Ni8TiGeSi6 (R3)

Ni8TiGeSi6 was derived from Co4GeSi3 (R3; itself made from CoSi by substitution) by replacing Co by Ni, then replacing 50% of the Ge by Ti in an ordered pattern.

How was it computed?
VASP relaxed the cell in r2SCAN, with PBE PAW potentials (Si, Ti_sv, Ni, Ge_d), a 500 eV cutoff, Gaussian smearing of 0.1 eV. A copy was also relaxed with PBEsol (VASP) and the machine-learned potential SevenNet-0.

Computing times, on virtual CPUs of a shared Intel Xeon server
Method | k-points | One run
r2SCAN (VASP) | 6×6×6 | not given
r2SCAN (GPAW) | 6×6×6 | 24 min on 8 CPUs
PBEsol (VASP) | 6×6×6 | not given
revTPSS (VASP) | 6×6×6 | not given
SevenNet-0 | n/a | under 1 s on 1 CPU
One run is the wall time to compute the 16-atom cell from scratch, at fixed geometry with those k-points, plus any analysis of its bands, orbitals and charges, which differs between methods.

The properties listed below are for a state with no moment on Ni. The density of states is a broadened average over interpolated bands, and can be 20% or more from the value at the Fermi level itself.

Where are the atoms?
data_Ni8TiGeSi6
_symmetry_space_group_name_H-M 'R3'
_symmetry_Int_Tables_number 146
_cell_length_a 6.249
_cell_length_b 6.249
_cell_length_c 16.555
_cell_angle_alpha 90
_cell_angle_beta 90
_cell_angle_gamma 120
loop_
_atom_site_label
_atom_site_fract_x
_atom_site_fract_y
_atom_site_fract_z
Si1 0.0489 0.6089 0.1062
Si2 0.4074 0.3108 0.2798
Ni1 0.2453 0.0098 0.0613
Ni2 0.1062 0.4053 0.2149
Ni3 0 0 0.8405
Ni4 0 0 0.3225
Ti1 0 0 0.6744
Ge1 0 0 0.1758

What does the calculation predict?
Property | r2SCAN | PBEsol | SevenNet-0
Formation energy (eV/atom) | −0.386 | −0.504 | −0.496
Volume per atom (Å³) | 11.66 | 11.63 | 11.84
Bulk modulus (GPa) | n/a | n/a | 172
Density of states within 0.4 eV of E_F (states/eV per atom) | 0.43 | 0.47 | n/a

It has no band gap in r2SCAN. The tight-binding model GFN1-xTB has no result, as it failed a test of convergence.

What is known of its stability?
At 0 K, SevenNet-0 finds no imaginary vibration at the zone centre. Its r2SCAN energy of mixing from Ni4GeSi3 and Ni4TiSi3 in the R3 structure is −25 meV/atom.